Relaxed structures: CdTe

Films of CdTe with (110) faces were cut to different thicknesses. Each has the bulk's composition, and bare surfaces. The in-plane lattice was held at the bulk's, and all atoms relaxed.

The (110) surface of CdTe (F-43m), 4.5 Å film, relaxed in LDA (Quantum ESPRESSO):
4
Lattice="6.4235 0 0 0 4.5421 0 0 0 15.2708" pbc="T T F"
Te 4.581 0 6.236
Cd 3.449 2.271 7.291
Cd 0.237 0 7.979
Te 1.369 2.271 9.034

The (110) surface of CdTe (F-43m), 6.8 Å film, relaxed in LDA (Quantum ESPRESSO):
6
Lattice="6.4235 0 0 0 4.5421 0 0 0 17.5417" pbc="T T F"
Te 4.823 0 6.307
Cd 3.478 2.271 7.015
Cd 6.122 0 8.771
Te 1.365 2.271 8.771
Cd 3.478 2.271 10.527
Te 4.823 0 11.235

The (110) surface of CdTe (F-43m), 9.1 Å film, relaxed in LDA (Quantum ESPRESSO):
8
Lattice="6.4235 0 0 0 4.5421 0 0 0 19.8125" pbc="T T F"
Te 4.801 0 6.252
Cd 3.546 2.271 7.129
Cd 6.261 0 8.589
Te 1.451 2.271 8.886
Te 4.663 0 10.927
Cd 3.049 2.271 11.224
Cd 0.335 0 12.683
Te 1.589 2.271 13.561

The (110) surface of CdTe (F-43m), 11.4 Å film, relaxed in LDA (Quantum ESPRESSO):
10
Lattice="6.4235 0 0 0 4.5421 0 0 0 22.0834" pbc="T T F"
Te 4.868 0 6.287
Cd 3.577 2.271 7.08
Cd 6.256 0 8.68
Te 1.457 2.271 8.8
Te 4.731 0 11.042
Cd 3.101 2.271 11.042
Te 1.457 2.271 13.284
Cd 6.256 0 13.403
Cd 3.577 2.271 15.003
Te 4.868 0 15.796
